Relaxed structures: SnO

In SnO, every Sn atom was replaced by Mg or Ge. Each began in the structure of SnO, and the atoms and the lattice relaxed within its symmetry.

SnO (Cmce), unstable to distortion according to a learned potential, relaxed in LDA (CP2K):
{"group": "Cmce", "cell": {"a": 4.524, "b": 5.044, "c": 11.813}, "sites": [["O", "8f", 0, 0.2262, 0.9372], ["Sn", "8f", 0, 0.1868, 0.1166]]}

GeO (Cmce), unstable to distortion according to a learned potential, relaxed in LDA (CP2K):
{"group": "Cmce", "cell": {"a": 4.387, "b": 4.643, "c": 10.791}, "sites": [["Ge", "8f", 0, 0.1778, 0.1141], ["O", "8f", 0, 0.2276, 0.9366]]}
